Relaxed structures: Ru2Cl3Br3

In Ru2Cl3Br3, one Ru atom in 8 was replaced by Fe, Pt or Pb. All runs used one cell of 32 atoms, in which the atoms and the lattice relaxed.

Fe substituting for Ru in Ru2Cl3Br3 (Amm2), 1 in 8, spin-polarized, relaxed in rVV10:
32
Lattice="5.8614 0 6.2633 5.8419 0 -6.2459 0 10.811 0" pbc="T T T"
Cl 5.797 0 -4.3
Br 5.852 3.623 -4.093
Br 5.852 7.188 -4.093
Ru 4.379 5.405 -3.091
Ru 7.322 5.405 -3.087
Br 8.804 0 -2.058
Cl 2.919 3.748 -2.121
Cl 8.776 3.75 -2.114
Cl 2.919 7.063 -2.121
Cl 8.776 7.061 -2.114
Br 2.885 0 -2.02
Cl 5.846 5.405 -1.175
Br 5.915 1.766 -0.961
Br 5.915 9.045 -0.961
Ru 1.41 0 0.019
Ru 7.412 0 0.038
Ru 10.207 0 0.034
Fe 4.35 0 0.064
Cl 2.857 1.653 1.001
Cl 8.812 1.681 1.035
Cl 8.812 9.13 1.035
Cl 2.857 9.158 1.001
Br 2.934 5.405 1.1
Br 8.79 5.405 1.11
Cl 5.913 0 1.926
Br 5.861 3.627 2.147
Br 5.861 7.184 2.147
Ru 4.388 5.405 3.16
Ru 7.329 5.405 3.166
Cl 5.856 5.405 5.081
Br 5.823 1.791 5.264
Br 5.823 9.02 5.264

Pt substituting for Ru in Ru2Cl3Br3 (Amm2), 1 in 8, relaxed in rVV10:
32
Lattice="5.8856 0 6.2601 5.8782 0 -6.2495 0 10.8423 0" pbc="T T T"
Cl 5.792 0 -4.273
Br 5.905 3.629 -4.073
Br 5.905 7.213 -4.073
Ru 4.429 5.421 -3.075
Ru 7.375 5.421 -3.075
Br 8.871 0 -2.082
Cl 2.956 3.767 -2.118
Cl 8.836 3.76 -2.113
Cl 2.956 7.076 -2.118
Cl 8.836 7.082 -2.113
Br 2.852 0 -1.991
Cl 5.9 5.421 -1.159
Br 5.942 1.736 -0.98
Br 5.942 9.106 -0.98
Ru 1.29 0 0.019
Pt 4.386 0 0.027
Ru 7.513 0 0.029
Ru 10.27 0 0.027
Cl 2.831 1.633 0.961
Cl 8.873 1.689 1.038
Cl 2.831 9.209 0.961
Cl 8.873 9.153 1.038
Br 2.947 5.421 1.109
Br 8.862 5.421 1.12
Cl 5.952 0 1.903
Br 5.899 3.655 2.139
Br 5.899 7.187 2.139
Ru 4.416 5.421 3.163
Ru 7.382 5.421 3.166
Cl 5.898 5.421 5.076
Br 5.801 1.821 5.239
Br 5.801 9.022 5.239

Pb substituting for Ru in Ru2Cl3Br3 (Amm2), 1 in 8, relaxed in rVV10:
32
Lattice="6.3443 0 6.3892 5.9899 0 -6.0677 0 10.7943 0" pbc="T T T"
Cl 5.797 0 -4.128
Br 5.953 3.697 -3.903
Br 5.953 7.098 -3.903
Ru 4.321 5.397 -2.984
Ru 7.546 5.397 -2.908
Cl 2.814 3.751 -2.064
Cl 2.814 7.043 -2.064
Cl 9.121 3.815 -1.952
Cl 9.121 6.979 -1.952
Br 9.533 0 -1.903
Br 2.984 0 -1.833
Cl 5.892 5.397 -1.107
Br 6.646 1.799 -0.815
Br 6.646 8.996 -0.815
Ru 1.34 0 0.091
Ru 8.105 0 0.193
Ru 10.878 0 0.229
Pb 4.691 0 0.567
Cl 9.486 1.72 1.144
Cl 9.486 9.075 1.144
Cl 2.538 1.751 1.219
Br 3.17 5.397 1.212
Cl 2.538 9.044 1.219
Br 9.261 5.397 1.314
Br 6.236 3.632 2.242
Br 6.236 7.162 2.242
Cl 6.946 0 2.272
Ru 4.725 5.397 3.22
Ru 7.711 5.397 3.309
Cl 6.157 5.397 5.169
Br 6.352 1.807 5.343
Br 6.352 8.988 5.343
